Crystal record: YScIn2N4 (Pmm2)

The starting structure is that of ScN (Fm-3m), with 1/2 of the Sc replaced by In and 1/4 of the Sc replaced by Y in one ordered arrangement.

Quantum ESPRESSO relaxed the cell in PBE, with GBRV 1.5 ultrasoft PBE pseudopotentials, cutoffs of 50 Ry for the orbitals and 400 Ry for the density, and Gaussian smearing of 0.02 eV. That geometry also served for G0W0@PBE (VASP). A copy was also relaxed with the machine-learned potential PET-OMat-S.

Computing times, on virtual CPUs of a shared server
Method | k-points | One run
PBE (Quantum ESPRESSO) | 8×6×4 | 2.8 min on 4 CPUs
mBJ (VASP) | 8×6×4 | not given
HSE06 (VASP) | 5×3×2 | not given
G0W0@PBE (VASP) | 4×3×2 | not given
PET-OMat-S | n/a | under 1 s on 1 CPU
One run is the wall time to compute the 8-atom cell from scratch, at fixed geometry with those k-points, plus any analysis of its bands, orbitals and charges, which differs between methods.

The G0W0@PBE k-mesh misses a band edge, which was reached by a step of 0.12 eV along the PBE bands.

Band gap (eV): PBE gives 1.31, G0W0@PBE gives 1.98
Formation energy (eV/atom): PBE gives −0.728, PET-OMat-S gives −0.783
Volume per atom (Å³): PBE gives 13.07, PET-OMat-S gives 13.10
Bulk modulus (GPa): PET-OMat-S gives 158
Harmonic-mean electron mass (m_e): PBE gives 0.203
Shear modulus (GPa): PET-OMat-S gives 87

In PBE the gap is indirect; the valence edge is mainly N p. Local-orbital optB88-vdW in the program SIESTA disagrees on the formation energy, giving −1.126 eV/atom.

At 0 K, PBE in the program VASP finds no imaginary vibration at the zone centre.

The crystal is orthorhombic, Pmm2 (No. 25), with a = 3.351 Å, b = 4.744 Å, c = 6.576 Å. Its sites are N 1b (0, 1/2, 0.001), 1c (1/2, 0, 0.762), 1b (0, 1/2, 0.477), 1c (1/2, 0, 0.253); Sc 1d (1/2, 1/2, 0.244); Y 1a (0, 0, 0.503); In 1a (0, 0, 0.008), 1d (1/2, 1/2, 0.752).